Relaxed structures: CrPt5P

One point defect at a time was put into CrPt5P: Cr vacancy; Cr-on-Pt antisite (12-fold site); Pt vacancy (11-fold site). The perfect cell has 28 atoms. Its lattice was held, and the atoms relaxed.

A neutral Cr vacancy in CrPt5P (P4/mmm), 28-atom cell, spin-polarized, relaxed in PBEsol:
{"group": "I4/mmm", "cell": {"a": 7.782, "c": 13.669}, "sites": [["Cr", "2b", 0, 0, 0.5], ["Cr", "4c", 0, 0.5, 0], ["P", "8f", 0.25, 0.25, 0.25], ["Pt", "8h", 0.2492, 0.2492, 0], ["Pt", "16n", 0, 0.2503, 0.3568], ["Pt", "16n", 0, 0.2505, 0.1438]]}

A neutral Cr vacancy in CrPt5P (P4/mmm), 28-atom cell, spin-polarized, relaxed in r2SCAN:
{"group": "I4/mmm", "cell": {"a": 7.808, "c": 13.856}, "sites": [["Cr", "2b", 0, 0, 0.5], ["Cr", "4c", 0, 0.5, 0], ["P", "8f", 0.25, 0.25, 0.25], ["Pt", "8h", 0.2499, 0.2499, 0.5], ["Pt", "16n", 0, 0.2495, 0.1439], ["Pt", "16n", 0, 0.2513, 0.3546]]}

A neutral Cr-on-Pt antisite (12-fold site) in CrPt5P (P4/mmm), 28-atom cell, spin-polarized, relaxed in PBEsol (doubtful):
{"group": "I4/mmm", "cell": {"a": 7.782, "c": 13.669}, "sites": [["Cr", "2b", 0, 0, 0.5], ["Cr", "8h", 0.2457, 0.2457, 0.5], ["P", "4d", 0, 0.5, 0.25], ["P", "4e", 0, 0, 0.251], ["Pt", "2a", 0, 0, 0], ["Pt", "4c", 0, 0.5, 0], ["Pt", "16n", 0, 0.2477, 0.3582], ["Pt", "16n", 0, 0.2511, 0.1449]]}

A neutral Cr-on-Pt antisite (12-fold site) in CrPt5P (P4/mmm), 28-atom cell, spin-polarized, relaxed in r2SCAN (doubtful):
{"group": "I4/mmm", "cell": {"a": 7.808, "c": 13.856}, "sites": [["Cr", "2b", 0, 0, 0.5], ["Cr", "8h", 0.2438, 0.2438, 0], ["P", "4d", 0, 0.5, 0.25], ["P", "4e", 0, 0, 0.2531], ["Pt", "2a", 0, 0, 0], ["Pt", "4c", 0, 0.5, 0], ["Pt", "16n", 0, 0.2483, 0.3585], ["Pt", "16n", 0, 0.2509, 0.1477]]}

A neutral Pt vacancy (11-fold site) in CrPt5P (P4/mmm), 28-atom cell, spin-polarized, relaxed in PBEsol:
27
Lattice="0 7.782 0 -7.782 0 0 3.891 3.891 6.8347" pbc="T T T"
Cr 0 0.028 0.018
Pt -5.897 1.946 0.025
Pt -1.885 1.946 0.025
Cr -3.891 3.886 0.011
Cr 0 3.863 0.018
Pt -5.847 5.837 0.009
Pt -1.935 5.837 0.009
Cr -3.891 7.787 0.011
Pt -3.891 1.946 1.94
Pt -5.891 3.827 1.98
Pt -1.891 3.827 1.98
Pt -3.891 5.837 1.983
Pt 0 5.837 1.97
Pt -5.891 7.846 1.98
Pt -1.891 7.846 1.98
P -1.901 1.946 3.387
P 1.901 1.946 3.387
P -1.934 5.837 3.408
P 1.934 5.837 3.408
Pt -3.891 5.837 4.842
Pt -3.891 9.728 4.81
Pt 0 9.728 4.846
Pt -1.945 3.896 4.868
Pt 1.945 3.896 4.868
Pt 0 5.837 4.871
Pt -1.945 7.777 4.868
Pt 1.945 7.777 4.868

A neutral Pt vacancy (11-fold site) in CrPt5P (P4/mmm), 28-atom cell, spin-polarized, relaxed in r2SCAN:
27
Lattice="0 7.8081 0 -7.8081 0 0 3.904 3.904 6.928" pbc="T T T"
Cr 0 0.037 0.027
Pt -5.9 1.952 0.02
Pt -1.908 1.952 0.02
Cr -3.904 3.908 0.01
Cr 0 3.867 0.027
Pt -5.873 5.856 0.01
Pt -1.935 5.856 0.01
Cr -3.904 7.804 0.01
Pt -3.904 1.952 1.978
Pt -5.917 3.829 2.023
Pt -1.891 3.829 2.023
Pt -3.904 5.856 2.024
Pt 0 5.856 2.015
Pt -5.917 7.883 2.023
Pt -1.891 7.883 2.023
P -1.925 1.952 3.44
P 1.925 1.952 3.44
P -1.945 5.856 3.454
P 1.945 5.856 3.454
Pt -1.952 3.91 4.922
Pt 1.952 3.91 4.922
Pt -3.904 5.856 4.898
Pt 0 5.856 4.915
Pt -1.952 7.802 4.922
Pt 1.952 7.802 4.922
Pt -3.904 9.76 4.868
Pt 0 9.76 4.876
